Relaxed structures: InGa2AlO6

In InGa2AlO6, one Al atom in 4 was replaced by Ge, Cd or Pb. All runs used one cell of 40 atoms, in which the atoms and the lattice relaxed.

Ge substituting for Al in InGa2AlO6 (R3), 1 in 4, relaxed in r2SCAN (VASP):
{"group": "R3", "cell": {"a": 10.205, "c": 13.731}, "sites": [["Al", "9b", 0.1671, 0.3349, 0.4849], ["Ga", "3a", 0, 0, 0.365], ["Ga", "3a", 0, 0, 0.8517], ["Ga", "9b", 0.0027, 0.5038, 0.359], ["Ga", "9b", 0.1691, 0.8306, 0.1845], ["Ge", "3a", 0, 0, 0.1506], ["In", "3a", 0, 0, 0.6394], ["In", "9b", 0.1664, 0.3339, 0.9699], ["O", "9b", 0.0067, 0.1708, 0.0872], ["O", "9b", 0.0102, 0.6716, 0.0872], ["O", "9b", 0.0143, 0.3645, 0.2457], ["O", "9b", 0.017, 0.8659, 0.2454], ["O", "9b", 0.0183, 0.8207, 0.5796], ["O", "9b", 0.1617, 0.0035, 0.7541], ["O", "9b", 0.1621, 0.4907, 0.0874], ["O", "9b", 0.1805, 0.6976, 0.5796]]}

Ge substituting for Al in InGa2AlO6 (R3), 1 in 4, relaxed in PBEsol (VASP):
{"group": "R3", "cell": {"a": 10.219, "c": 13.73}, "sites": [["Al", "9b", 0.1672, 0.335, 0.4846], ["Ga", "3a", 0, 0, 0.3662], ["Ga", "3a", 0, 0, 0.8521], ["Ga", "9b", 0.0025, 0.5034, 0.3595], ["Ga", "9b", 0.1691, 0.8308, 0.185], ["Ge", "3a", 0, 0, 0.1506], ["In", "3a", 0, 0, 0.6393], ["In", "9b", 0.1667, 0.334, 0.97], ["O", "9b", 0.0073, 0.1711, 0.087], ["O", "9b", 0.0103, 0.6721, 0.0869], ["O", "9b", 0.0138, 0.3642, 0.2457], ["O", "9b", 0.017, 0.8659, 0.2456], ["O", "9b", 0.0185, 0.8208, 0.5794], ["O", "9b", 0.1614, 0.0035, 0.7537], ["O", "9b", 0.1621, 0.4901, 0.0872], ["O", "9b", 0.1804, 0.6975, 0.5794]]}

Cd substituting for Al in InGa2AlO6 (R3), 1 in 4, spin-polarized, relaxed in r2SCAN (VASP):
{"group": "R3", "cell": {"a": 10.257, "c": 13.71}, "sites": [["Al", "9b", 0.1662, 0.8317, 0.4842], ["Cd", "3a", 0, 0, 0.1358], ["Ga", "3a", 0, 0, 0.3597], ["Ga", "3a", 0, 0, 0.851], ["Ga", "9b", 0.0078, 0.5043, 0.3577], ["Ga", "9b", 0.1679, 0.3395, 0.1842], ["In", "3a", 0, 0, 0.6374], ["In", "9b", 0.1662, 0.3354, 0.9691], ["O", "9b", 0, 0.6606, 0.7561], ["O", "9b", 0.0114, 0.2015, 0.0836], ["O", "9b", 0.0143, 0.3667, 0.2448], ["O", "9b", 0.0182, 0.8208, 0.5799], ["O", "9b", 0.0243, 0.861, 0.2556], ["O", "9b", 0.1603, 0.0072, 0.7535], ["O", "9b", 0.1656, 0.4962, 0.089], ["O", "9b", 0.1809, 0.6965, 0.581]]}

Pb substituting for Al in InGa2AlO6 (R3), 1 in 4, spin-polarized, relaxed in r2SCAN (VASP):
{"group": "R3", "cell": {"a": 10.312, "c": 13.685}, "sites": [["Al", "9b", 0.1659, 0.8315, 0.484], ["Ga", "3a", 0, 0, 0.3603], ["Ga", "3a", 0, 0, 0.8521], ["Ga", "9b", 0.0118, 0.507, 0.3576], ["Ga", "9b", 0.169, 0.3431, 0.1855], ["In", "3a", 0, 0, 0.6377], ["In", "9b", 0.1678, 0.3388, 0.9686], ["O", "9b", 0.0062, 0.6727, 0.0895], ["O", "9b", 0.0102, 0.2107, 0.0846], ["O", "9b", 0.0143, 0.3682, 0.2454], ["O", "9b", 0.0187, 0.8217, 0.5805], ["O", "9b", 0.0249, 0.8621, 0.2527], ["O", "9b", 0.1597, 0.0086, 0.7541], ["O", "9b", 0.1669, 0.4982, 0.0894], ["O", "9b", 0.18, 0.695, 0.5827], ["Pb", "3a", 0, 0, 0.126]]}

Pb substituting for Al in InGa2AlO6 (R3), 1 in 4, spin-polarized, relaxed in PBEsol (VASP):
{"group": "R3", "cell": {"a": 10.324, "c": 13.689}, "sites": [["Al", "9b", 0.1661, 0.8315, 0.4836], ["Ga", "3a", 0, 0, 0.3613], ["Ga", "3a", 0, 0, 0.8525], ["Ga", "9b", 0.0115, 0.5068, 0.358], ["Ga", "9b", 0.1691, 0.3429, 0.1861], ["In", "3a", 0, 0, 0.6377], ["In", "9b", 0.168, 0.3385, 0.9687], ["O", "9b", 0.0064, 0.6731, 0.0892], ["O", "9b", 0.0106, 0.21, 0.0844], ["O", "9b", 0.0139, 0.3677, 0.2454], ["O", "9b", 0.0191, 0.822, 0.5802], ["O", "9b", 0.0247, 0.8622, 0.2529], ["O", "9b", 0.1593, 0.0083, 0.7538], ["O", "9b", 0.1669, 0.4975, 0.0892], ["O", "9b", 0.1799, 0.6952, 0.5824], ["Pb", "3a", 0, 0, 0.1271]]}
